Computed properties of In4Sb2S3 (P-3m1)

In4Sb2S3 was modelled from Bi4As2S3 (P-3m1) by replacing As by Sb, then replacing Bi by In.

How was it computed?
Structure relaxed by r2SCAN+D3(BJ) in our DFT code. Relaxed separately: the hybrid HSE06+D3(BJ) (our DFT code) and rVV10 (our DFT code).

Computing times, on virtual CPUs of a shared AMD EPYC server
Method | k-points | One run
r2SCAN+D3(BJ) (our DFT code) | 8×8×2 | 35 s on 1 CPU
rVV10 (our DFT code) | 8×8×2 | 20 s on 1 CPU
TASK (VASP) | 8×8×2 | not given
r2SCAN+rVV10 (VASP) | 8×8×2 | not given
HSE06+D3(BJ) (our DFT code) | 8×8×2 | 38 s on 4 CPUs
One run is the wall time to compute the 9-atom cell from scratch, at fixed geometry with those k-points, plus any analysis of its bands, orbitals and charges, which differs between methods.

The formation energy's elemental references include the S8 molecule. HSE06+D3(BJ) (our DFT code): In tests on layered crystals, this functional made a layer's own lattice about 1% too small, and put the layers about 3% too close. HSE06+D3(BJ) tends to make a metal's bands too wide and its moments too large, so a GGA is often nearer to measurement. The density of states is a broadened average over interpolated bands, and can be 20% or more from the value at the Fermi level itself.

Where are the atoms?
{"space_group": "P-3m1 (No. 164)", "abc_angstrom": [3.957, 3.957, 16.437], "angles": [90, 90, 120], "sites": [["S", "1a", 0, 0, 0], ["S", "2d", 0.3333, 0.6667, 0.4139], ["Sb", "2d", 0.6667, 0.3333, 0.2122], ["In", "2c", 0, 0, 0.3435], ["In", "2d", 0.3333, 0.6667, 0.102]]}

What is known of its stability?
At 0 K, r2SCAN+D3(BJ) finds no imaginary vibration at the zone centre.

What does the calculation predict?
Property | r2SCAN+D3(BJ) | HSE06+D3(BJ) | rVV10
Formation energy (eV/atom) | −0.384 | −0.345 | −0.280
Volume per atom (Å³) | 24.76 | 23.68 | 26.20
Bulk modulus (GPa) | n/a | 51 | 41
Density of states at E_F (states/eV per atom) | 0.33 | 0.29 | 0.43
Highest phonon at Γ (cm⁻¹) | 271 | 284 | 250

It has no band gap in r2SCAN+D3(BJ), and the states at the Fermi level are mainly Sb p and In p. It has none in HSE06+D3(BJ) either.